Relaxed structures: MgSnCSe

The Mg and Sn atoms of MgSnCSe were arranged in different patterns on the sites that they share. All patterns used one cell of 16 atoms with 8 of these sites, and the atoms and the lattice relaxed.

MgSnCSe (C2), relaxed in r2SCAN (VASP):
{"group": "C2", "cell": {"a": 7.629, "b": 11.453, "c": 5.323, "beta": 134.23}, "sites": [["C", "4c", 0.2441, 0.25, 0.9941], ["Mg", "2a", 0, 0.8435, 0], ["Mg", "2b", 0, 0.6566, 0.5], ["Se", "4c", 0.25, 0.5, 0.5043], ["Sn", "2a", 0, 0.3398, 0], ["Sn", "2b", 0, 0.1602, 0.5]]}

MgSnCSe (C2), relaxed in PBEsol (VASP):
{"group": "C2", "cell": {"a": 7.606, "b": 11.447, "c": 5.28, "beta": 133.94}, "sites": [["C", "4c", 0.242, 0.25, 0.992], ["Mg", "2a", 0, 0.8415, 0], ["Mg", "2b", 0, 0.6586, 0.5], ["Se", "4c", 0.2499, 0.5, 0.5071], ["Sn", "2a", 0, 0.3408, 0], ["Sn", "2b", 0, 0.1592, 0.5]]}

MgSnCSe (Aem2), relaxed in PBEsol (VASP):
{"group": "Aem2", "cell": {"a": 7.617, "b": 7.53, "c": 11.59}, "sites": [["C", "4c", 0.0063, 0.25, 0.6229], ["C", "4c", 0.4981, 0.25, 0.1216], ["Mg", "4a", 0, 0, 0.0342], ["Mg", "4c", 0.2399, 0.25, 0.2143], ["Se", "8d", 0.2449, 0.0015, 0.3725], ["Sn", "4b", 0.5, 0, 0.0223], ["Sn", "4c", 0.2423, 0.25, 0.708]]}

MgSnCSe (Pmm2), relaxed in r2SCAN (VASP):
{"group": "Pmm2", "cell": {"a": 3.685, "b": 3.868, "c": 5.829}, "sites": [["C", "1b", 0, 0.5, 0.4979], ["Mg", "1a", 0, 0, 0.3157], ["Se", "1c", 0.5, 0, 0.0013], ["Sn", "1d", 0.5, 0.5, 0.6851]]}

MgSnCSe (Pmm2), relaxed in PBEsol (VASP):
{"group": "Pmm2", "cell": {"a": 3.67, "b": 3.858, "c": 5.833}, "sites": [["C", "1b", 0, 0.5, 0.4981], ["Mg", "1a", 0, 0, 0.3168], ["Se", "1c", 0.5, 0, 0.0001], ["Sn", "1d", 0.5, 0.5, 0.685]]}

MgSnCSe (Amm2), relaxed in PBEsol (VASP):
{"group": "Amm2", "cell": {"a": 7.642, "b": 7.62, "c": 11.487}, "sites": [["C", "8f", 0.2483, 0.2499, 0.6199], ["Mg", "4c", 0.2585, 0, 0.0223], ["Mg", "4e", 0.5, 0.24, 0.7207], ["Se", "2a", 0, 0, 0.3608], ["Se", "2a", 0, 0, 0.8721], ["Se", "2b", 0.5, 0, 0.376], ["Se", "2b", 0.5, 0, 0.8735], ["Sn", "4c", 0.2564, 0, 0.5382], ["Sn", "4d", 0, 0.2415, 0.7061]]}
